TaTiN2 (Pmn21)

TaTiN2 was modelled from TaWN2 (Pmn21; itself made from WN by substitution) by replacing W by Ti.

r2SCAN: meta-GGA DFT (our DFT code), gave the structure
HSE06: hybrid DFT (our DFT code), at the r2SCAN geometry
PBEsol: plane-wave DFT (our DFT code), relaxed for itself

Computing times, on virtual CPUs of a shared AMD EPYC server
Method | k-points | One run
r2SCAN (our DFT code) | 11×7×6 | 71 s on 1 CPU
r2SCAN (VASP) | 11×7×6 | not given
PBEsol (our DFT code) | 11×7×6 | 68 s on 1 CPU
LAK (VASP) | 11×7×6 | not given
rMS-RPBEl (VASP) | 11×7×6 | not given
HSE06 (our DFT code) | 9×6×5 | 63 s on 4 CPUs
HSE12s+SOC (our DFT code) | 9×6×5 | 3.6 min on 12 CPUs
PBEsol+DMFT (w2dynamics) | 12×6×6 | not given
One run is the wall time to compute the 8-atom cell from scratch, at fixed geometry with those k-points, plus any analysis of its bands, orbitals and charges, which differs between methods. DMFT's k-points and times are for primitive cells, which can have fewer atoms, and one run covers its bands and all the iterations of its loop.

A machine-learned potential finds that this structure, once disturbed, distorts and gains at least 23 meV per atom. HSE06 tends to make a metal's bands too wide and its moments too large, so a GGA is often nearer to measurement. The density of states is a broadened average over interpolated bands, and can be 20% or more from the value at the Fermi level itself.

The crystal is orthorhombic (Pmn21). Its primitive cell in POSCAR format:
TaTiN2
1.0
3.1548 0 0
0 5.5928 0
0 0 5.7105
N Ta Ti
4 2 2
Direct
0 0.0988 0.009
0.5 0.9012 0.509
0.5 0.5811 0.0187
0 0.4189 0.5187
0 0.0964 0.3546
0.5 0.9036 0.8546
0.5 0.5681 0.3678
0 0.4319 0.8678

Property | Method and value
Formation energy (eV/atom) | r2SCAN gives −1.173, PBEsol gives −1.127
Volume per atom (Å³) | r2SCAN gives 12.59, PBEsol gives 12.38
Bulk modulus (GPa) | PBEsol gives 227
Density of states at E_F (states/eV per atom) | r2SCAN gives 0.47, HSE06 gives 0.34, PBEsol gives 0.53
Shear modulus (GPa) | PBEsol gives 63
Debye temperature from elasticity (K) | PBEsol gives 392

It has no band gap in r2SCAN, and the states at the Fermi level are mainly Ti d and Ta d. It has none in HSE06 or HSE12s+SOC either. rMS-RPBEl in the program VASP disagrees on the formation energy, giving −0.831 eV/atom. Dynamical mean-field theory (PBEsol+DMFT in w2dynamics; U = 4.6 eV and J = 0.57 eV on Ti d; a static U of 6 eV on N p) describes the paramagnet at 600 K. Such results depend on U and J, and some true Mott insulators stay metals. The paramagnet is a Fermi liquid. It has a mass enhancement of 1.1 and no large unscreened d moment.

At 0 K, PBEsol finds no imaginary vibration at the zone centre, though the machine-learned potential PET-MAD-S 1.6 finds it unstable, with imaginary vibration at the zone centre (down to 50i cm⁻¹).